Relaxed structures: SiO2

Biaxial strain was applied to SiO2 in the (10-10) plane. Positive strain is tensile. The atoms and the rest of the lattice relaxed, so that the only stress is the imposed one.

SiO2 (P6222), -1.2% biaxial strain in the (10-10) plane, relaxed in r2SCAN (VASP):
{"group": "C222", "cell": {"a": 5.001, "b": 8.876, "c": 5.478}, "sites": [["O", "4h", 0, 0.2073, 0.5], ["O", "8l", 0.1888, 0.3954, 0.1656], ["Si", "2b", 0, 0.5, 0], ["Si", "4k", 0.25, 0.25, 0.331]]}

SiO2 (P6222), -1.2% biaxial strain in the (10-10) plane, relaxed in PBEsol (VASP):
{"group": "C222", "cell": {"a": 5.025, "b": 8.918, "c": 5.5}, "sites": [["O", "4h", 0, 0.2067, 0.5], ["O", "8l", 0.1896, 0.3956, 0.1656], ["Si", "2b", 0, 0.5, 0], ["Si", "4k", 0.25, 0.25, 0.331]]}

SiO2 (P6222), +1.2% biaxial strain in the (10-10) plane, relaxed in r2SCAN (VASP):
{"group": "C222", "cell": {"a": 5.123, "b": 8.659, "c": 5.611}, "sites": [["O", "4g", 0, 0.2098, 0], ["O", "8l", 0.1858, 0.3962, 0.6676], ["Si", "2c", 0, 0.5, 0.5], ["Si", "4k", 0.25, 0.25, 0.8355]]}

SiO2 (P6222), +1.2% biaxial strain in the (10-10) plane, relaxed in PBEsol (VASP):
{"group": "C222", "cell": {"a": 5.147, "b": 8.699, "c": 5.633}, "sites": [["O", "4g", 0, 0.2094, 0], ["O", "8l", 0.1865, 0.3964, 0.6676], ["Si", "2c", 0, 0.5, 0.5], ["Si", "4k", 0.25, 0.25, 0.8355]]}

SiO2 (P6222), +2.4% biaxial strain in the (10-10) plane, relaxed in r2SCAN (VASP):
{"group": "C222", "cell": {"a": 5.184, "b": 8.549, "c": 5.677}, "sites": [["O", "4h", 0, 0.2111, 0.5], ["O", "8l", 0.1845, 0.3966, 0.1685], ["Si", "2b", 0, 0.5, 0], ["Si", "4k", 0.25, 0.25, 0.3376]]}

SiO2 (P6222), +2.4% biaxial strain in the (10-10) plane, relaxed in PBEsol (VASP):
{"group": "C222", "cell": {"a": 5.208, "b": 8.589, "c": 5.7}, "sites": [["O", "4g", 0, 0.2107, 0], ["O", "8l", 0.1852, 0.3969, 0.6684], ["Si", "2c", 0, 0.5, 0.5], ["Si", "4k", 0.25, 0.25, 0.8376]]}

SiO2 (P6222), +2.4% biaxial strain in the (10-10) plane, other dimensions held, relaxed in r2SCAN (VASP):
{"group": "C222", "cell": {"a": 5.184, "b": 8.768, "c": 5.677}, "sites": [["O", "4h", 0, 0.2125, 0.5], ["O", "8l", 0.1816, 0.3946, 0.1674], ["Si", "2b", 0, 0.5, 0], ["Si", "4k", 0.25, 0.25, 0.3354]]}

SiO2 (P6222), +2.4% biaxial strain in the (10-10) plane, other dimensions held, relaxed in PBEsol (VASP):
{"group": "C222", "cell": {"a": 5.208, "b": 8.81, "c": 5.7}, "sites": [["O", "4g", 0, 0.2122, 0], ["O", "8l", 0.1821, 0.3948, 0.6674], ["Si", "2c", 0, 0.5, 0.5], ["Si", "4k", 0.25, 0.25, 0.8354]]}
